Relaxed structures: ZrGe2

The crystal structure of ZrGe2 was changed from P6222 to MoSi2 type, AlB2 type or P4/nmm. The composition was held, and the atoms and the lattice relaxed within each structure's symmetry.

ZrGe2 (P6222), relaxed in OFR2 (VASP):
{"group": "P6_222", "cell": {"a": 5.121, "c": 7.061}, "sites": [["Ge", "6i", 0.1645, 0.3289, 0], ["Zr", "3c", 0, 0.5, "2/3"]]}

ZrGe2 (P6222), relaxed in rSCAN (GPAW):
{"group": "P6_222", "cell": {"a": 5.138, "c": 7.073}, "sites": [["Ge", "6i", 0.1642, 0.3285, 0], ["Zr", "3c", 0, 0.5, "2/3"]]}

ZrGe2 (I4/mmm), unstable to distortion according to a learned potential, relaxed in r2SCAN (VASP):
{"group": "I4/mmm", "cell": {"a": 3.42, "c": 9.281}, "sites": [["Ge", "4e", 0, 0, 0.3202], ["Zr", "2a", 0, 0, 0]]}

ZrGe2 (I4/mmm), unstable to distortion according to a learned potential, relaxed in PBEsol (GPAW):
{"group": "I4/mmm", "cell": {"a": 3.398, "c": 9.178}, "sites": [["Ge", "4e", 0, 0, 0.3223], ["Zr", "2a", 0, 0, 0]]}

ZrGe2 (I4/mmm), unstable to distortion according to a learned potential, relaxed in OFR2 (VASP):
{"group": "I4/mmm", "cell": {"a": 3.415, "c": 9.195}, "sites": [["Ge", "4e", 0, 0, 0.3208], ["Zr", "2a", 0, 0, 0]]}

ZrGe2 (I4/mmm), unstable to distortion according to a learned potential, relaxed in rSCAN (GPAW):
{"group": "I4/mmm", "cell": {"a": 3.416, "c": 9.253}, "sites": [["Ge", "4e", 0, 0, 0.3197], ["Zr", "2a", 0, 0, 0]]}

ZrGe2 (P6/mmm), unstable to distortion according to a learned potential, relaxed in r2SCAN (VASP):
{"group": "P6/mmm", "cell": {"a": 4.324, "c": 3.52}, "sites": [["Ge", "2d", "1/3", "2/3", 0.5], ["Zr", "1a", 0, 0, 0]]}

ZrGe2 (P6/mmm), unstable to distortion according to a learned potential, relaxed in PBEsol (GPAW):
{"group": "P6/mmm", "cell": {"a": 4.323, "c": 3.448}, "sites": [["Ge", "2d", "1/3", "2/3", 0.5], ["Zr", "1a", 0, 0, 0]]}

ZrGe2 (P6/mmm), unstable to distortion according to a learned potential, relaxed in OFR2 (VASP):
{"group": "P6/mmm", "cell": {"a": 4.311, "c": 3.479}, "sites": [["Ge", "2d", "1/3", "2/3", 0.5], ["Zr", "1a", 0, 0, 0]]}

ZrGe2 (P6/mmm), unstable to distortion according to a learned potential, relaxed in rSCAN (GPAW):
{"group": "P6/mmm", "cell": {"a": 4.317, "c": 3.517}, "sites": [["Ge", "2d", "1/3", "2/3", 0.5], ["Zr", "1a", 0, 0, 0]]}

ZrGe2 (P4/nmm), unstable to distortion according to a learned potential, relaxed in r2SCAN (VASP):
{"group": "P4/nmm", "origin": 2, "cell": {"a": 3.625, "c": 8.718}, "sites": [["Ge", "2a", 0.25, 0.75, 0], ["Ge", "2c", 0.25, 0.25, 0.4225], ["Zr", "2c", 0.25, 0.25, 0.7477]]}

ZrGe2 (P4/nmm), unstable to distortion according to a learned potential, relaxed in PBEsol (GPAW):
{"group": "P4/nmm", "origin": 2, "cell": {"a": 3.598, "c": 8.64}, "sites": [["Ge", "2a", 0.25, 0.75, 0], ["Ge", "2c", 0.25, 0.25, 0.4211], ["Zr", "2c", 0.25, 0.25, 0.7467]]}

ZrGe2 (P4/nmm), unstable to distortion according to a learned potential, relaxed in OFR2 (VASP):
{"group": "P4/nmm", "origin": 2, "cell": {"a": 3.609, "c": 8.647}, "sites": [["Ge", "2a", 0.25, 0.75, 0], ["Ge", "2c", 0.25, 0.25, 0.4214], ["Zr", "2c", 0.25, 0.25, 0.7469]]}

ZrGe2 (P4/nmm), unstable to distortion according to a learned potential, relaxed in rSCAN (GPAW):
{"group": "P4/nmm", "origin": 2, "cell": {"a": 3.621, "c": 8.698}, "sites": [["Ge", "2a", 0.25, 0.75, 0], ["Ge", "2c", 0.25, 0.25, 0.423], ["Zr", "2c", 0.25, 0.25, 0.7478]]}
